Computed properties of HgTiCO (P3m1)

HgTiCO was modelled from HgZrCO (P3m1; itself made from InN by substitution) by replacing Zr by Ti.

The geometry is from PBEsol (VASP, 520 eV cutoff) under symmetry constraints. Values from the machine-learned potential MACE-MPA-0 follow a separate relaxation.

Computing times, on virtual CPUs of a shared server
Method | k-points | One run
PBEsol (VASP) | 9×9×5 | 23 s on 1 CPU
MACE-MPA-0 | n/a | under 1 s on 1 CPU
One run is the wall time to compute the 4-atom cell from scratch, at fixed geometry with those k-points, plus any analysis of its bands, orbitals and charges, which differs between methods.

A machine-learned potential finds that this structure, once disturbed, distorts and gains at least 21 meV per atom. Spin-orbit coupling is left out of the properties listed below, though the crystal holds Hg. The formation energy's elemental references include diamond-cubic C.

The crystal is trigonal (P3m1). Its primitive cell in extended XYZ format, in Å:
4
Lattice="3.412 0 0 -1.706 2.9549 0 0 0 5.8856" pbc="T T T"
C 1.706 0.985 2.386
O 0 0 4.749
Ti 0 0 2.953
Hg 1.706 0.985 0.271

Ti has 3 C at 2.05 and 1 O at 1.80 Å; Hg has 1 C at 2.12 and 3 O at 2.42 Å.

Band gap (eV): PBEsol gives 0.78
Formation energy (eV/atom): PBEsol gives −0.514, MACE-MPA-0 gives −0.509
Volume per atom (Å³): PBEsol gives 14.84, MACE-MPA-0 gives 15.12
Highest TO phonon at Γ (cm⁻¹): PBEsol gives 674, MACE-MPA-0 gives 614

In PBEsol the gap is indirect; the valence edge is mainly C p and Ti d.

At 0 K, PBEsol finds it unstable, with imaginary vibration at the zone centre (down to 44i cm⁻¹).